Relaxed structures: MnB2VO6

Shear strain was applied to MnB2VO6 between [11-20] and [1-100]. The strain is the decrease of the right angle between them, in hundredths of a radian. Only the atoms relaxed in the strained cells.

MnB2VO6 (R-3), spin-polarized, relaxed in PBEsol (VASP):
{"group": "R-3", "cell": {"a": 4.63, "c": 14.459}, "sites": [["B", "6c", 0, 0, 0.2468], ["Mn", "3a", 0, 0, 0], ["O", "18f", 0.0142, 0.7086, 0.2471], ["V", "3b", 0, 0, 0.5]]}

MnB2VO6 (R-3), +1.12% shear strain between [11-20] and [1-100], spin-polarized, relaxed in PBEsol (VASP):
{"group": "P-1", "cell": {"a": 4.607, "b": 4.63, "c": 5.505, "alpha": 65.31, "beta": 65.35, "gamma": 60.48}, "sites": [["B", "2i", 0.2475, 0.2456, 0.2595], ["Mn", "1a", 0, 0, 0], ["O", "2i", 0.0589, 0.7402, 0.741], ["O", "2i", 0.2624, 0.5369, 0.259], ["O", "2i", 0.4616, 0.0581, 0.7417], ["V", "1h", 0.5, 0.5, 0.5]]}

MnB2VO6 (R-3), +2.25% shear strain between [11-20] and [1-100], spin-polarized, relaxed in PBEsol (VASP):
{"group": "P-1", "cell": {"a": 4.584, "b": 4.63, "c": 5.499, "alpha": 65.45, "beta": 65.54, "gamma": 60.97}, "sites": [["B", "2i", 0.2482, 0.2443, 0.2595], ["Mn", "1a", 0, 0, 0], ["O", "2i", 0.0594, 0.7417, 0.7408], ["O", "2i", 0.2636, 0.5354, 0.2593], ["O", "2i", 0.4617, 0.0578, 0.7421], ["V", "1h", 0.5, 0.5, 0.5]]}

MnB2VO6 (R-3), +3.38% shear strain between [11-20] and [1-100], spin-polarized, relaxed in PBEsol (VASP):
{"group": "P-1", "cell": {"a": 4.562, "b": 4.63, "c": 5.492, "alpha": 65.59, "beta": 65.72, "gamma": 61.46}, "sites": [["B", "2i", 0.2489, 0.243, 0.2595], ["Mn", "1a", 0, 0, 0], ["O", "2i", 0.0598, 0.7433, 0.7406], ["O", "2i", 0.2646, 0.5338, 0.2594], ["O", "2i", 0.4618, 0.0574, 0.7426], ["V", "1h", 0.5, 0.5, 0.5]]}
